Relaxed structures: Hg2TeBr3

One point defect at a time was put into Hg2TeBr3: Te vacancy; Te-on-Hg antisite (4-fold site). The perfect cell has 24 atoms. Its lattice was held, and the atoms relaxed.

Hg2TeBr3 (P21/c), relaxed in optB88-vdW (CP2K):
{"group": "P2_1/c", "cell": {"a": 7.604, "b": 10.329, "c": 11.504, "beta": 121.12}, "sites": [["Br", "4e", 0.2451, 0.7426, 0.7661], ["Br", "4e", 0.2613, 0.0154, 0.0052], ["Br", "4e", 0.3378, 0.1539, 0.3659], ["Hg", "4e", 0.0106, 0.6892, 0.4743], ["Hg", "4e", 0.4735, 0.0526, 0.6666], ["Te", "4e", 0.083, 0.0607, 0.6308]]}

A neutral Te vacancy in Hg2TeBr3 (P21/c), 24-atom cell, relaxed in r2SCAN+D3(BJ) (our DFT code):
23
Lattice="-7.5522 0 -0.0741 -1.2692 0 -9.8669 0 -10.0264 0" pbc="T T T"
Br -3.052 -0.429 -9.787
Hg -1.395 -8.411 -9.66
Te -1.521 -5.876 -8.697
Br -4.699 -3.656 -8.671
Hg -6.631 -5.231 -7.752
Br -8.182 -2.366 -7.318
Br -4.708 -7.328 -7.104
Br -8.213 -8.593 -6.466
Te -3.981 -0.487 -6.09
Hg -6.638 -0.611 -5.572
Hg -3.32 -2.979 -5.474
Br -6.237 -4.454 -5.172
Br -2.232 -5.175 -4.927
Hg -4.726 -6.672 -4.613
Hg -2.523 -9.373 -4.085
Br -0.591 -1.551 -3.516
Br -1.047 -7.842 -2.68
Br -4.434 -2.647 -2.531
Br -4.672 -6.887 -2.127
Hg -2.448 -3.783 -1.56
Te -7.455 -4.514 -1.327
Br -5.524 -9.939 -0.335
Hg -7.009 -2.068 -0.162

A neutral Te vacancy in Hg2TeBr3 (P21/c), 24-atom cell, relaxed in rVV10 (our DFT code):
23
Lattice="-7.5908 0 -0.2058 -1.4481 0 -9.838 0 -10.1962 0" pbc="T T T"
Br -3.389 -0.34 -9.73
Hg -1.52 -8.528 -9.597
Te -1.707 -5.949 -8.594
Br -4.719 -3.717 -8.616
Hg -6.757 -5.299 -7.878
Br -8.273 -2.412 -7.516
Br -4.878 -7.474 -7.077
Br -8.387 -8.785 -6.671
Te -4.059 -0.402 -6.122
Hg -6.77 -0.665 -5.656
Hg -3.366 -2.967 -5.542
Br -6.444 -4.516 -5.133
Br -2.311 -5.28 -5.009
Hg -4.845 -6.646 -4.532
Hg -2.605 -9.473 -4.01
Br -0.783 -1.609 -3.48
Br -0.906 -7.925 -2.739
Br -4.489 -2.747 -2.554
Br -4.479 -6.851 -1.954
Hg -2.614 -4.284 -1.693
Te -7.519 -4.674 -1.505
Br -5.634 -10.13 -0.74
Hg -7.309 -2.075 -0.452

A neutral Te vacancy in Hg2TeBr3 (P21/c), 24-atom cell, relaxed in optB88-vdW (CP2K):
23
Lattice="-7.602 0 -0.1836 -1.4205 0 -9.8856 0 -10.3288 0" pbc="T T T"
Br -3.364 -0.305 -9.819
Hg -1.475 -8.618 -9.704
Te -1.686 -6.028 -8.658
Br -4.741 -3.765 -8.676
Hg -6.728 -5.404 -7.893
Br -8.301 -2.472 -7.508
Br -4.854 -7.564 -7.088
Br -8.4 -8.911 -6.687
Te -4.044 -0.428 -6.142
Hg -6.788 -0.647 -5.72
Hg -3.39 -3.01 -5.511
Br -6.402 -4.571 -5.171
Br -2.293 -5.329 -4.999
Hg -4.814 -6.697 -4.539
Hg -2.561 -9.66 -4.004
Br -0.746 -1.64 -3.519
Br -0.859 -8.051 -2.779
Br -4.483 -2.776 -2.563
Br -4.441 -6.921 -1.942
Hg -2.652 -4.385 -1.666
Te -7.526 -4.682 -1.473
Br -5.643 -10.28 -0.67
Hg -7.379 -2.071 -0.366

A neutral Te-on-Hg antisite (4-fold site) in Hg2TeBr3 (P21/c), 24-atom cell, relaxed in r2SCAN+D3(BJ) (our DFT code):
24
Lattice="-7.5522 0 -0.0741 -1.2692 0 -9.8669 0 -10.0264 0" pbc="T T T"
Br -6.792 -9.837 -9.61
Te -2.534 -7.884 -9.606
Te -1.423 -5.47 -8.663
Hg -6.303 -5.867 -8.634
Br -4.757 -3.631 -8.564
Br -4.44 -7.48 -7.557
Br -1.052 -2.378 -7.232
Hg -6.844 -0.534 -6.749
Te -4.171 -0.649 -6.23
Br -8.137 -8.354 -5.947
Hg -3.96 -3.181 -5.322
Br -6.295 -4.9 -5.178
Br -2.469 -5.242 -4.879
Hg -4.825 -6.889 -4.518
Te -4.424 -9.431 -3.724
Br -7.724 -1.626 -3.742
Hg -1.719 -9.56 -3.468
Br -4.444 -2.618 -2.497
Br -7.526 -7.849 -2.192
Br -4.238 -6.346 -1.508
Hg -2.597 -4.099 -1.47
Te -7.477 -4.203 -1.353
Br -2.113 -0.583 -0.417
Hg -7.145 -1.709 -0.305

A neutral Te-on-Hg antisite (4-fold site) in Hg2TeBr3 (P21/c), 24-atom cell, relaxed in rVV10 (our DFT code):
24
Lattice="-7.5908 0 -0.2058 -1.4481 0 -9.838 0 -10.1962 0" pbc="T T T"
Br -7.049 -9.92 -9.856
Te -2.74 -7.959 -9.562
Te -1.703 -5.477 -8.568
Br -4.849 -3.701 -8.6
Hg -6.573 -5.833 -8.456
Br -4.656 -7.626 -7.511
Br -1.083 -2.435 -7.176
Hg -6.895 -0.444 -6.99
Te -4.194 -0.651 -6.347
Br -8.336 -8.474 -6.148
Hg -4.159 -3.267 -5.449
Br -6.475 -4.997 -5.147
Br -2.546 -5.368 -4.964
Hg -4.921 -7.047 -4.46
Br -7.707 -1.609 -3.841
Te -4.573 -9.696 -3.739
Hg -1.815 -9.76 -3.476
Br -4.38 -2.674 -2.532
Br -7.658 -7.88 -2.424
Hg -2.523 -4.414 -1.725
Br -4.31 -6.52 -1.508
Te -7.404 -4.306 -1.509
Hg -7.284 -1.721 -0.466
Br -2.225 -0.574 -0.278

A neutral Te-on-Hg antisite (4-fold site) in Hg2TeBr3 (P21/c), 24-atom cell, relaxed in optB88-vdW (CP2K):
24
Lattice="-7.602 0 -0.1836 -1.4205 0 -9.8856 0 -10.3288 0" pbc="T T T"
Br -7.041 -10.085 -9.867
Te -2.694 -8.054 -9.613
Te -1.667 -5.559 -8.614
Br -4.836 -3.742 -8.632
Hg -6.524 -5.883 -8.505
Br -4.654 -7.733 -7.552
Br -1.077 -2.458 -7.222
Hg -6.903 -0.439 -7.029
Te -4.187 -0.679 -6.353
Br -8.321 -8.611 -6.124
Hg -4.325 -3.296 -5.4
Br -6.456 -5.137 -5.164
Br -2.541 -5.361 -4.973
Hg -4.722 -7.125 -4.504
Te -4.559 -9.803 -3.758
Br -7.716 -1.654 -3.839
Hg -1.777 -9.906 -3.49
Br -4.388 -2.708 -2.521
Br -7.641 -7.994 -2.412
Hg -2.541 -4.478 -1.715
Br -4.315 -6.585 -1.514
Te -7.418 -4.348 -1.486
Hg -7.341 -1.75 -0.413
Br -2.227 -0.557 -0.313
